Computed properties of HfZrSiTa (Pm)

This crystal was built from HfTiSiGe (Pm; itself made from TiSi by substitution) by replacing Ti by Zr, then replacing Ge by Ta.

Structure relaxed by r2SCAN in the program VASP. Also run on that structure: rVV10 (Quantum ESPRESSO). Relaxed separately: PBEsol (VASP) and the machine-learned potential PET-MAD-S 1.6.

Computing times, on virtual CPUs of a shared Intel Xeon server
Method | k-points | One run
r2SCAN (VASP) | 8×10×6 | not given
r2SCAN (GPAW) | 8×10×6 | 6.2 min on 8 CPUs
PBEsol (VASP) | 8×10×6 | not given
rVV10 (Quantum ESPRESSO) | 8×10×6 | not given
r2SCAN+rVV10 (VASP) | 8×10×6 | not given
PET-MAD-S 1.6 | n/a | under 1 s on 1 CPU
One run is the wall time to compute the 8-atom cell from scratch, at fixed geometry with those k-points, plus any analysis of its bands, orbitals and charges, which differs between methods.

The cell's proportions changed by 40% as it relaxed. The density of states is a broadened average over interpolated bands, and can be 20% or more from the value at the Fermi level itself.

The crystal is monoclinic (Pm). Its primitive cell in fractional coordinates:
a, b, c = 4.969, 3.601, 8.637 Å; α, β, γ = 90°, 83.28°, 90°
Si 0.5397 0 0.7712
Si 0.8614 0.5 0.7248
Zr 0.5043 0.5 0.0081
Zr 0.0293 0 0.9302
Ta 0.424 0 0.2769
Ta 0.9694 0.5 0.2292
Hf 0.8946 0 0.4918
Hf 0.3714 0.5 0.5678

Property | Method and value
Formation energy (eV/atom) | r2SCAN gives −0.255, PBEsol gives −0.279, PET-MAD-S 1.6 gives −0.273
Volume per atom (Å³) | r2SCAN gives 19.19, PBEsol gives 18.71, PET-MAD-S 1.6 gives 19.17
Bulk modulus (GPa) | PET-MAD-S 1.6 gives 131
Density of states at E_F (states/eV per atom) | r2SCAN gives 0.84, PBEsol gives 0.90, rVV10 gives 0.91

It has no band gap in r2SCAN, and the states at the Fermi level are mainly Ta d, Zr d and Hf d.

At 0 K, PET-MAD-S 1.6 finds no imaginary vibration in a supercell of 32 atoms.